Orthorhombic Ga7N2P3As2 from first principles

The starting structure is that of GaP (F-43m), with 2/7 of the P replaced by N and 2/7 of the P replaced by As in one ordered arrangement.

PBEsol: plane-wave DFT (VASP), gave the structure
PET-OMat-S: machine-learned potential, relaxed for itself
rSCAN: meta-GGA DFT (VASP), relaxed for itself

Computing times, on virtual CPUs of a shared server
Method | k-points | One run
PBEsol (VASP) | 7×7×7 | 3.1 min on 6 CPUs
rSCAN (VASP) | 7×7×7 | 6.9 min on 16 CPUs
PET-OMat-S | n/a | under 1 s on 1 CPU
One run is the wall time to compute the 14-atom cell from scratch, at fixed geometry with those k-points, plus any analysis of its bands, orbitals and charges, which differs between methods.

The formation energy's elemental references include orthorhombic P.

Method | Band gap (eV) | Formation energy (eV/atom) | Volume per atom (Å³) | Bulk modulus (GPa)
PBEsol | 0.00 | −0.241 | 17.91 | n/a
PET-OMat-S | n/a | −0.235 | 18.66 | 84
rSCAN | 0.23 | n/a | 18.01 | n/a

It has no band gap in PBEsol. Local-orbital PBEsol in the program CP2K has no result, as it failed a test of convergence.

At 0 K, PET-OMat-S finds no imaginary vibration in a supercell of 56 atoms.

The crystal is orthorhombic (Imm2). Its primitive cell in POSCAR format:
Ga7N2P3As2
1.0
0 -3.7156 0
-3.7166 0 0
1.8583 -1.8578 -18.1601
N P Ga As
2 3 7 2
Direct
0.7474 0.7526 0.5052
0.6123 0.8877 0.7753
0.8884 0.6116 0.2232
0.3117 0.1883 0.3766
0.4654 0.0346 0.0692
0.0039 0.9961 0.9923
0.4269 0.5731 0.1462
0.8499 0.1501 0.3003
0.2734 0.7266 0.4532
0.7209 0.2791 0.5582
0.1389 0.8611 0.7222
0.5862 0.4138 0.8276
0.1799 0.3201 0.6403
0.0449 0.4551 0.9102